Computed properties of CdCrS2 (R3m)

This crystal was modelled from CdCrSe2 (R3m; itself made from CdMnTe2 by substitution) by replacing Se by S.

Structure relaxed by PBEsol in the program VASP. Relaxed separately: the machine-learned potential PET-OMat-S.

Computing times, on virtual CPUs of a shared server
Method | k-points | One run
PBEsol (VASP) | 10×10×10 | 4.6 min on 2 CPUs
r2SCAN (VASP) | 10×10×10 | 5.8 min on 4 CPUs
PET-OMat-S | n/a | under 1 s on 1 CPU
One run is the wall time to compute the 4-atom cell from scratch, at fixed geometry with those k-points, plus any analysis of its bands, orbitals and charges, which differs between methods.

The density of states is a broadened average over interpolated bands, and can be 20% or more from the value at the Fermi level itself. The formation energy's elemental references include the S8 molecule. The Fermi velocity is from interpolated bands, which at times puts it 10 to 20% too low. Bulk CdCrS2 was computed with parallel spins. At its relaxed geometry under PBEsol, one antiparallel start ends about 60 meV per magnetic atom higher, and no other order was tried.

Property | PBEsol | PET-OMat-S
Formation energy (eV/atom) | −0.378 | −0.440
Spin moment per atom (μB) | 1.00 | n/a
Volume per atom (Å³) | 22.17 | 23.28
Bulk modulus (GPa) | n/a | 58
Density of states at E_F (states/eV per atom) | 0.52 | n/a
Mean Fermi velocity (10⁵ m/s) | 2.8 | n/a

It has no band gap in PBEsol, and the states at the Fermi level are mainly Cr d.

At 0 K, PET-OMat-S finds no imaginary vibration in a supercell of 16 atoms.

data_CdCrS2
_symmetry_space_group_name_H-M 'R3m'
_symmetry_Int_Tables_number 160
_cell_length_a 3.948
_cell_length_b 3.948
_cell_length_c 19.71
_cell_angle_alpha 90
_cell_angle_beta 90
_cell_angle_gamma 120
loop_
_atom_site_label
_atom_site_fract_x
_atom_site_fract_y
_atom_site_fract_z
Cr1 0 0 0.4984
S1 0 0 0.131
S2 0 0 0.6178
Cd1 0 0 0.0028